Crystal record: In3Sc2AlN6 (P31m)

This crystal was derived from InAlN2 (P3m1; itself made from AlN by substitution) by replacing 66.7% of the Al by Ga in an ordered pattern, then replacing Ga by Sc.

How was it computed?
The geometry is from LDA (Quantum ESPRESSO, 50 Ry cutoff) under symmetry constraints. Single-point runs followed with the hybrid PBE0 (VASP) and r2SCAN (VASP). Values from the machine-learned potential PET-OMat-S follow a separate relaxation.

Computing times, on virtual CPUs of a shared server
Method | k-points | One run
LDA (Quantum ESPRESSO) | 6×6×5 | 2.4 min on 4 CPUs
r2SCAN (VASP) | 6×6×5 | not given
PBE0 (VASP) | 3×3×3 | not given
PET-OMat-S | n/a | under 1 s on 1 CPU
One run is the wall time to compute the 12-atom cell from scratch, at fixed geometry with those k-points, plus any analysis of its bands, orbitals and charges, which differs between methods.

Where are the atoms?
data_In3Sc2AlN6
_symmetry_space_group_name_H-M 'P31m'
_symmetry_Int_Tables_number 157
_cell_length_a 5.943
_cell_length_b 5.943
_cell_length_c 5.373
_cell_angle_alpha 90
_cell_angle_beta 90
_cell_angle_gamma 120
loop_
_atom_site_label
_atom_site_fract_x
_atom_site_fract_y
_atom_site_fract_z
N1 0.3333 0.6667 0.1253
N2 0 0 0.1519
N3 0 0.6902 0.6004
Sc1 0.3333 0.6667 0.5071
Al1 0 0 0.5017
In1 0 0.6741 0.0002

Sc has 4 N at 2.05 to 2.11 Å; Al has 4 N at 1.88 to 1.92 Å; In has 4 N at 2.10 to 2.15 Å.

What is known of its stability?
At 0 K, PET-OMat-S finds no imaginary vibration at the zone centre.

What does the calculation predict?
Property | Method and value
Band gap (eV) | LDA gives 1.56, PBE0 gives 3.40, r2SCAN gives 2.00
Formation energy (eV/atom) | LDA gives −1.009, PET-OMat-S gives −0.759
Volume per atom (Å³) | LDA gives 13.70, PET-OMat-S gives 14.54
Bulk modulus (GPa) | PET-OMat-S gives 136
Harmonic-mean electron mass (m_e) | LDA gives 0.220, r2SCAN gives 0.236

In LDA the gap is direct; the valence edge is mainly N p; the conduction edge is mainly N s, In s and Sc s.